Orthorhombic Mo2CuRuIr2 from first principles

This crystal was derived from MoRuIr (Imm2; itself made from Ru by substitution) by making a 2 + 2 superlattice of Ru and Cu (010) planes (on the ordered crystal's own axes).

How was it computed?
VASP relaxed the cell in r2SCAN, with PBE PAW potentials (Cu, Mo_sv, Ru_pv, Ir), a 500 eV cutoff, Gaussian smearing of 0.1 eV. A copy was also relaxed with PBE (Quantum ESPRESSO) and the machine-learned potential MACE-MPA-0.

Computing times, on virtual CPUs of a shared server
Method | k-points | One run
r2SCAN (VASP) | 13×5×4 | not given
r2SCAN (GPAW) | 13×5×4 | 6.4 min on 8 CPUs
PBE (Quantum ESPRESSO) | 13×5×4 | not given
rSCAN (VASP) | 13×5×4 | not given
MACE-MPA-0 | n/a | under 1 s on 1 CPU
One run is the wall time to compute the 12-atom cell from scratch, at fixed geometry with those k-points, plus any analysis of its bands, orbitals and charges, which differs between methods.

The density of states is a broadened average over interpolated bands, and can be 20% or more from the value at the Fermi level itself.

What does the calculation predict?
Property | Method and value
Formation energy (eV/atom) | r2SCAN gives −0.089, PBE gives −0.083, MACE-MPA-0 gives −0.060
Volume per atom (Å³) | r2SCAN gives 14.24, PBE gives 14.42, MACE-MPA-0 gives 14.37
Bulk modulus (GPa) | MACE-MPA-0 gives 266
Density of states within 0.4 eV of E_F (states/eV per atom) | r2SCAN gives 0.76, PBE gives 0.83

It has no band gap in r2SCAN, and the states at the Fermi level are mainly Mo d, Ir d and Ru d.

What is known of its stability?
At 0 K, MACE-MPA-0 finds no imaginary vibration in a supercell of 48 atoms.

Where are the atoms?
data_Mo2CuRuIr2
_symmetry_space_group_name_H-M 'Pmn21'
_symmetry_Int_Tables_number 31
_cell_length_a 2.74
_cell_length_b 7.615
_cell_length_c 8.191
_cell_angle_alpha 90
_cell_angle_beta 90
_cell_angle_gamma 90
loop_
_atom_site_label
_atom_site_fract_x
_atom_site_fract_y
_atom_site_fract_z
Mo1 0 0.8718 0.665
Mo2 0 0.3815 0.6735
Cu1 0 0.8747 0.9982
Ru1 0 0.3716 0.0005
Ir1 0 0.8778 0.3283
Ir2 0 0.3712 0.3346